Computed properties of Lu2Ge2O7 (P43212)

This crystal was modelled from Y2Ge2O7 (P43212) by replacing Y by Lu.

How was it computed?
Structure relaxed by r2SCAN in our DFT code. Also run on that structure: the hybrid HSE06 (VASP). Relaxed separately: PBEsol (our DFT code).

Computing times, on virtual CPUs of a shared AMD EPYC server
Method | k-points | One run
r2SCAN (our DFT code) | 3×3×2 | 1.7 min on 2 CPUs
PBEsol (our DFT code) | 3×3×2 | 75 s on 2 CPUs
OFR2 (VASP) | 3×3×2 | not given
r2SCAN+D3(BJ)-ATM (our DFT code) | 3×3×2 | 57 s on 2 CPUs
HSE06 (VASP) | 2×2×1 | not given
DSH (VASP) | 2×2×1 | not given
One run is the wall time to compute the 44-atom cell from scratch, at fixed geometry with those k-points, plus any analysis of its bands, orbitals and charges, which differs between methods. One run of DSH (VASP) leaves out the run for its permittivity.

What does the calculation predict?
Property | Method and value
Band gap (eV) | r2SCAN gives 4.41, HSE06 gives 5.67, PBEsol gives 3.63
Formation energy (eV/atom) | r2SCAN gives −2.822, PBEsol gives −2.643
Volume per atom (Å³) | r2SCAN gives 12.58, PBEsol gives 12.53
Mean static permittivity | r2SCAN gives 10.8, PBEsol gives 11.6

In r2SCAN the gap is direct; the valence edge is mainly O p. The hybrid DSH in the program VASP disagrees on the band gap, giving 7.35 eV.

What has been measured?
The measured lattice constant a is 6.7278 Å (Denisova et al., 2019; one of 2 reports), while r2SCAN gives 6.725 Å. The measured lattice constant c is 12.2246 Å (Denisova et al., 2019; one of 2 reports), while r2SCAN gives 12.235 Å. The measured volume per atom is 12.58 Å³ (Denisova et al., 2019; one of 2 reports), while r2SCAN gives 12.58 Å³.

What is known of its stability?
At 0 K, r2SCAN finds no imaginary vibration at the zone centre.

Where are the atoms?
{"space_group": "P43212 (No. 96)", "abc_angstrom": [6.725, 6.725, 12.235], "angles": [90, 90, 90], "sites": [["O", "8b", 0.1784, 0.3571, 0.2938], ["O", "8b", 0.3376, 0.0646, 0.0707], ["O", "4a", 0.6956, 0.6956, 0], ["O", "8b", 0.4638, 0.4217, 0.1291], ["Ge", "8b", 0.399, 0.3503, 0.3678], ["Lu", "8b", 0.1441, 0.3729, 0.1143]]}